Trigonal MgIn6Sn2 from first principles

The starting structure is a calculated one from the Alexandria database (agm005590840).

The geometry is from PBEsol (our DFT code, 420 eV cutoff) under symmetry constraints. Values from the machine-learned potential SevenNet-0 follow a separate relaxation.

Computing times, on virtual CPUs of a shared AMD EPYC server
Method | k-points | One run
PBEsol (our DFT code) | 7×7×3 | 28 s on 1 CPU
r2SCAN (VASP) | 7×7×3 | not given
mTASK (VASP) | 7×7×3 | not given
HSE06 (our DFT code) | 7×7×3 | 60 s on 6 CPUs
SevenNet-0 | n/a | under 1 s on 1 CPU
One run is the wall time to compute the 9-atom cell from scratch, at fixed geometry with those k-points, plus any analysis of its bands, orbitals and charges, which differs between methods.

PBEsol: This metal's shear constants change too much with the k-mesh or smearing to give. The density of states is a broadened average over interpolated bands, and can be 20% or more from the value at the Fermi level itself.

The crystal is trigonal (P-3m1). Its primitive cell in JSON:
{"lattice_angstrom": [[5.1721, 0.0, 0.0], [-2.586, 4.4791, 0.0], [0.0, 0.0, 9.883]], "species": ["Mg", "In", "In", "In", "In", "In", "In", "Sn", "Sn"], "fractional": [[0.0, 0.0, 0.0], [0.0, 0.0, 0.3317], [0.0, 0.0, 0.6683], [0.3333, 0.6667, 0.1191], [0.6667, 0.3333, 0.8809], [0.3333, 0.6667, 0.4622], [0.6667, 0.3333, 0.5378], [0.3333, 0.6667, 0.7994], [0.6667, 0.3333, 0.2006]]}

Formation energy (eV/atom): PBEsol gives −0.014, SevenNet-0 gives −0.009
Volume per atom (Å³): PBEsol gives 25.44, SevenNet-0 gives 26.95
Density of states at E_F (states/eV per atom): PBEsol gives 0.41
Highest phonon at Γ (cm⁻¹): PBEsol gives 140, SevenNet-0 gives 144

It has no band gap in PBEsol, and the states at the Fermi level are mainly In p and Sn p. It has none in HSE06 either. With 9×9×4 k-points in place of 7×7×3, PBEsol gives a density of states at E_F of 0.53 states/eV per atom.

At 0 K, SevenNet-0 finds a vibration that is very soft or unstable.